Relaxed structures: BaTiO3

In BaTiO3, one Ba atom in 6 was replaced by K or Sr. All runs used one cell of 30 atoms, in which the atoms and the lattice relaxed.

K substituting for Ba in BaTiO3 (Amm2), 1 in 6, spin-polarized, relaxed in PBEsol (VASP):
30
Lattice="-0.0049 5.6902 -3.9516 0.0049 -5.6902 -3.9516 -8.5056 2.8523 0" pbc="T T T"
Ti 0 -2.74 -5.93
O -1.399 -1.501 -5.915
Ti -2.801 0.091 -5.94
O -4.218 1.329 -5.925
O -7.101 1.35 -5.915
O -1.45 1.362 -5.914
Ti -5.709 2.939 -5.941
O -7.055 4.211 -5.915
O -4.287 4.175 -5.927
K 0.003 -5.663 -3.952
O -5.652 -2.907 -3.952
O 0.003 -2.878 -3.952
Ba -2.827 -2.844 -3.952
O -2.825 -0.07 -3.952
Ba -5.666 0.004 -3.952
Ba -0.001 0.019 -3.952
O -5.679 2.779 -3.952
O -0.003 2.772 -3.952
Ba -2.844 2.867 -3.952
O -2.853 5.626 -3.952
Ba -5.678 5.715 -3.952
Ti 0 -2.74 -1.973
O -1.399 -1.501 -1.988
Ti -2.801 0.091 -1.963
O -4.218 1.329 -1.978
O -7.101 1.35 -1.989
O -1.45 1.362 -1.989
Ti -5.709 2.939 -1.962
O -7.055 4.211 -1.988
O -4.287 4.175 -1.976

Sr substituting for Ba in BaTiO3 (Amm2), 1 in 6, relaxed in PBEsol (VASP):
30
Lattice="-0.0033 5.6725 -3.9513 0.0033 -5.6725 -3.9513 -8.4782 2.8411 0" pbc="T T T"
O -1.412 1.33 -5.959
O -7.066 4.169 -5.958
Ti 0.001 -2.743 -5.934
O -1.379 -1.483 -5.947
Ti -2.808 0.086 -5.937
O -4.205 1.34 -5.938
O -7.095 1.357 -5.946
Ti -5.673 2.924 -5.938
O -4.273 4.177 -5.929
Sr 0.001 -5.599 -3.951
O -5.684 -2.901 -3.951
O 0.002 -2.916 -3.951
Ba -2.824 -2.818 -3.951
O -2.806 -0.056 -3.951
Ba -5.647 0.02 -3.951
Ba -0.001 0.013 -3.951
O -5.671 2.777 -3.951
Ba -2.834 2.848 -3.951
O -0.001 2.768 -3.951
O -2.795 5.601 -3.951
Ba -5.654 5.685 -3.951
Ti 0.001 -2.743 -1.969
O -1.379 -1.483 -1.956
Ti -2.808 0.086 -1.965
O -4.205 1.34 -1.964
O -7.095 1.357 -1.956
Ti -5.673 2.924 -1.965
O -4.273 4.177 -1.973
O -1.412 1.33 -1.943
O -7.066 4.169 -1.944
